Relaxed structures: IrNi4

In IrNi4, every Ni atom was replaced by Co or Pt. Each began in the structure of IrNi4, and the atoms and the lattice relaxed within its symmetry.

IrNi4 (I4/m), spin-polarized, relaxed in r2SCAN (our DFT code):
{"group": "I4/m", "cell": {"a": 5.645, "c": 3.578}, "sites": [["Ir", "2a", 0, 0, 0], ["Ni", "8h", 0.0992, 0.6973, 0.5]]}

IrNi4 (I4/m), spin-polarized, relaxed in N12 (VASP):
{"group": "I4/m", "cell": {"a": 5.617, "c": 3.536}, "sites": [["Ir", "2a", 0, 0, 0], ["Ni", "8h", 0.1015, 0.6987, 0.5]]}

IrNi4 (I4/m), spin-polarized, relaxed in HSE06 (our DFT code):
{"group": "I4/m", "cell": {"a": 5.651, "c": 3.734}, "sites": [["Ir", "2a", 0, 0, 0], ["Ni", "8h", 0.0985, 0.6969, 0.5]]}

IrPt4 (I4/m), relaxed in N12 (VASP):
{"group": "I4/m", "cell": {"a": 6.184, "c": 3.908}, "sites": [["Ir", "2a", 0, 0, 0], ["Pt", "8h", 0.1009, 0.7024, 0.5]]}
